Relaxed structures: Zr3NiO

Biaxial strain was applied to Zr3NiO in the (001) plane. Positive strain is tensile. The atoms and the rest of the lattice relaxed, so that the only stress is the imposed one.

Zr3NiO (Cmcm), relaxed in vdW-DF2 (VASP):
{"group": "Cmcm", "cell": {"a": 3.412, "b": 11.193, "c": 8.982}, "sites": [["Ni", "4c", 0, 0.2452, 0.75], ["O", "4a", 0, 0, 0], ["Zr", "4c", 0, 0.0649, 0.25], ["Zr", "8f", 0, 0.364, 0.0598]]}

Zr3NiO (Cmcm), relaxed in HISS (our DFT code):
{"group": "Cmcm", "cell": {"a": 3.311, "b": 10.938, "c": 8.777}, "sites": [["Ni", "4c", 0, 0.2419, 0.75], ["O", "4a", 0, 0, 0], ["Zr", "4c", 0, 0.0673, 0.25], ["Zr", "8f", 0, 0.3669, 0.0607]]}

Zr3NiO (Cmcm), -1% biaxial strain in the (001) plane, relaxed in vdW-DF2 (VASP):
{"group": "Cmcm", "cell": {"a": 3.378, "b": 11.081, "c": 9.054}, "sites": [["Ni", "4c", 0, 0.2445, 0.75], ["O", "4a", 0, 0, 0], ["Zr", "4c", 0, 0.0649, 0.25], ["Zr", "8f", 0, 0.3639, 0.0596]]}

Zr3NiO (Cmcm), -1% biaxial strain in the (001) plane, relaxed in HISS (our DFT code):
{"group": "Cmcm", "cell": {"a": 3.278, "b": 10.829, "c": 8.837}, "sites": [["Ni", "4c", 0, 0.2414, 0.75], ["O", "4a", 0, 0, 0], ["Zr", "4c", 0, 0.0674, 0.25], ["Zr", "8f", 0, 0.3667, 0.0605]]}

Zr3NiO (Cmcm), +1% biaxial strain in the (001) plane, relaxed in r2SCAN (our DFT code):
{"group": "Cmcm", "cell": {"a": 3.368, "b": 11.055, "c": 8.725}, "sites": [["Ni", "4c", 0, 0.2453, 0.75], ["O", "4a", 0, 0, 0], ["Zr", "4c", 0, 0.0656, 0.25], ["Zr", "8f", 0, 0.365, 0.06]]}

Zr3NiO (Cmcm), +1% biaxial strain in the (001) plane, relaxed in PBEsol (our DFT code):
{"group": "Cmcm", "cell": {"a": 3.346, "b": 10.915, "c": 8.658}, "sites": [["Ni", "4c", 0, 0.2454, 0.75], ["O", "4a", 0, 0, 0], ["Zr", "4c", 0, 0.065, 0.25], ["Zr", "8f", 0, 0.3655, 0.0588]]}

Zr3NiO (Cmcm), +1% biaxial strain in the (001) plane, relaxed in vdW-DF2 (VASP):
{"group": "Cmcm", "cell": {"a": 3.446, "b": 11.305, "c": 8.914}, "sites": [["Ni", "4c", 0, 0.2459, 0.25], ["O", "4a", 0, 0, 0], ["Zr", "4c", 0, 0.0649, 0.75], ["Zr", "8f", 0, 0.3641, 0.5601]]}

Zr3NiO (Cmcm), +1% biaxial strain in the (001) plane, relaxed in HISS (our DFT code):
{"group": "Cmcm", "cell": {"a": 3.344, "b": 11.048, "c": 8.719}, "sites": [["Ni", "4c", 0, 0.2425, 0.75], ["O", "4a", 0, 0, 0], ["Zr", "4c", 0, 0.067, 0.25], ["Zr", "8f", 0, 0.3671, 0.0611]]}

Zr3NiO (Cmcm), +2% biaxial strain in the (001) plane, relaxed in r2SCAN (our DFT code):
{"group": "Cmcm", "cell": {"a": 3.402, "b": 11.165, "c": 8.666}, "sites": [["Ni", "4c", 0, 0.2459, 0.75], ["O", "4a", 0, 0, 0], ["Zr", "4c", 0, 0.0655, 0.25], ["Zr", "8f", 0, 0.365, 0.0602]]}

Zr3NiO (Cmcm), +2% biaxial strain in the (001) plane, relaxed in PBEsol (our DFT code):
{"group": "Cmcm", "cell": {"a": 3.38, "b": 11.023, "c": 8.598}, "sites": [["Ni", "4c", 0, 0.2459, 0.75], ["O", "4a", 0, 0, 0], ["Zr", "4c", 0, 0.0651, 0.25], ["Zr", "8f", 0, 0.3656, 0.0591]]}

Zr3NiO (Cmcm), +2% biaxial strain in the (001) plane, relaxed in vdW-DF2 (VASP):
{"group": "Cmcm", "cell": {"a": 3.48, "b": 11.417, "c": 8.848}, "sites": [["Ni", "4c", 0, 0.2466, 0.25], ["O", "4a", 0, 0, 0], ["Zr", "4c", 0, 0.0647, 0.75], ["Zr", "8f", 0, 0.3641, 0.5605]]}

Zr3NiO (Cmcm), +2% biaxial strain in the (001) plane, relaxed in HSE06 (our DFT code):
{"group": "Cmcm", "cell": {"a": 3.383, "b": 11.143, "c": 8.667}, "sites": [["Ni", "4c", 0, 0.2433, 0.25], ["O", "4a", 0, 0, 0], ["Zr", "4c", 0, 0.0661, 0.75], ["Zr", "8f", 0, 0.3669, 0.5606]]}

Zr3NiO (Cmcm), +2% biaxial strain in the (001) plane, relaxed in HISS (our DFT code):
{"group": "Cmcm", "cell": {"a": 3.377, "b": 11.157, "c": 8.665}, "sites": [["Ni", "4c", 0, 0.2429, 0.25], ["O", "4a", 0, 0, 0], ["Zr", "4c", 0, 0.0667, 0.75], ["Zr", "8f", 0, 0.3671, 0.5614]]}

Zr3NiO (Cmcm), +2% biaxial strain in the (001) plane, other dimensions held, relaxed in r2SCAN (our DFT code):
{"group": "Cmcm", "cell": {"a": 3.402, "b": 11.165, "c": 8.787}, "sites": [["Ni", "4c", 0, 0.245, 0.75], ["O", "4a", 0, 0, 0], ["Zr", "4c", 0, 0.0658, 0.25], ["Zr", "8f", 0, 0.3654, 0.0603]]}

Zr3NiO (Cmcm), +2% biaxial strain in the (001) plane, other dimensions held, relaxed in PBEsol (our DFT code):
{"group": "Cmcm", "cell": {"a": 3.38, "b": 11.023, "c": 8.72}, "sites": [["Ni", "4c", 0, 0.245, 0.75], ["O", "4a", 0, 0, 0], ["Zr", "4c", 0, 0.0653, 0.25], ["Zr", "8f", 0, 0.3659, 0.0591]]}

Zr3NiO (Cmcm), +2% biaxial strain in the (001) plane, other dimensions held, relaxed in vdW-DF2 (VASP):
{"group": "Cmcm", "cell": {"a": 3.48, "b": 11.417, "c": 8.982}, "sites": [["Ni", "4c", 0, 0.2456, 0.25], ["O", "4a", 0, 0, 0], ["Zr", "4c", 0, 0.0651, 0.75], ["Zr", "8f", 0, 0.3645, 0.5604]]}

Zr3NiO (Cmcm), +2% biaxial strain in the (001) plane, other dimensions held, relaxed in HISS (our DFT code):
{"group": "Cmcm", "cell": {"a": 3.377, "b": 11.157, "c": 8.776}, "sites": [["Ni", "4c", 0, 0.242, 0.25], ["O", "4a", 0, 0, 0], ["Zr", "4c", 0, 0.0673, 0.75], ["Zr", "8f", 0, 0.3676, 0.5614]]}
